Relaxed structures: In3Cu2Co2Sb3

In In3Cu2Co2Sb3, one Co atom in 6 (next to 1 Cu, 1 In and 6 Sb) was replaced by Ga or Ru. All runs used one cell of 30 atoms, in which the atoms and the lattice relaxed.

Ga substituting for Co (next to 1 Cu, 1 In and 6 Sb) in In3Cu2Co2Sb3 (P3m1), 1 in 6, relaxed in r2SCAN:
{"group": "P31m", "cell": {"a": 7.326, "c": 12.85}, "sites": [["Co", "2b", "1/3", "2/3", 0.8453], ["Co", "3c", 0, 0.3296, 0.3448], ["Cu", "1a", 0, 0, 0.6631], ["Cu", "2b", "1/3", "2/3", 0.6436], ["Cu", "3c", 0, 0.3415, 0.1538], ["Ga", "1a", 0, 0, 0.8542], ["In", "1a", 0, 0, 0.087], ["In", "1a", 0, 0, 0.4265], ["In", "2b", "1/3", "2/3", 0.0717], ["In", "2b", "1/3", "2/3", 0.4266], ["In", "3c", 0, 0.3279, 0.5569], ["Sb", "3c", 0, 0.3507, 0.9298], ["Sb", "3c", 0, 0.6402, 0.7384], ["Sb", "3c", 0, 0.6632, 0.2745]]}

Ga substituting for Co (next to 1 Cu, 1 In and 6 Sb) in In3Cu2Co2Sb3 (P3m1), 1 in 6, relaxed in PBEsol:
{"group": "P31m", "cell": {"a": 7.281, "c": 12.746}, "sites": [["Co", "2b", "1/3", "2/3", 0.846], ["Co", "3c", 0, 0.6698, 0.3445], ["Cu", "1a", 0, 0, 0.6618], ["Cu", "2b", "1/3", "2/3", 0.6444], ["Cu", "3c", 0, 0.6603, 0.1535], ["Ga", "1a", 0, 0, 0.8533], ["In", "1a", 0, 0, 0.0845], ["In", "1a", 0, 0, 0.4262], ["In", "2b", "1/3", "2/3", 0.0727], ["In", "2b", "1/3", "2/3", 0.427], ["In", "3c", 0, 0.6728, 0.5576], ["Sb", "3c", 0, 0.3365, 0.273], ["Sb", "3c", 0, 0.359, 0.7404], ["Sb", "3c", 0, 0.6481, 0.9289]]}

Ru substituting for Co (next to 1 Cu, 1 In and 6 Sb) in In3Cu2Co2Sb3 (P3m1), 1 in 6, relaxed in r2SCAN:
{"group": "P31m", "cell": {"a": 7.223, "c": 12.949}, "sites": [["Co", "2b", "1/3", "2/3", 0.1514], ["Co", "3c", 0, 0.3333, 0.6556], ["Cu", "1a", 0, 0, 0.3526], ["Cu", "2b", "1/3", "2/3", 0.3471], ["Cu", "3c", 0, 0.3348, 0.8452], ["In", "1a", 0, 0, 0.5715], ["In", "1a", 0, 0, 0.9315], ["In", "2b", "1/3", "2/3", 0.5724], ["In", "2b", "1/3", "2/3", 0.9315], ["In", "3c", 0, 0.335, 0.4429], ["Ru", "1a", 0, 0, 0.1497], ["Sb", "3c", 0, 0.3419, 0.0746], ["Sb", "3c", 0, 0.6628, 0.2498], ["Sb", "3c", 0, 0.6672, 0.7285]]}

Ru substituting for Co (next to 1 Cu, 1 In and 6 Sb) in In3Cu2Co2Sb3 (P3m1), 1 in 6, relaxed in PBEsol:
{"group": "P31m", "cell": {"a": 7.177, "c": 12.856}, "sites": [["Co", "2b", "1/3", "2/3", 0.8489], ["Co", "3c", 0, 0.6666, 0.3442], ["Cu", "1a", 0, 0, 0.6474], ["Cu", "2b", "1/3", "2/3", 0.6532], ["Cu", "3c", 0, 0.6653, 0.1546], ["In", "1a", 0, 0, 0.069], ["In", "1a", 0, 0, 0.4285], ["In", "2b", "1/3", "2/3", 0.069], ["In", "2b", "1/3", "2/3", 0.4278], ["In", "3c", 0, 0.6651, 0.5579], ["Ru", "1a", 0, 0, 0.85], ["Sb", "3c", 0, 0.3328, 0.2701], ["Sb", "3c", 0, 0.3374, 0.7508], ["Sb", "3c", 0, 0.6577, 0.9248]]}
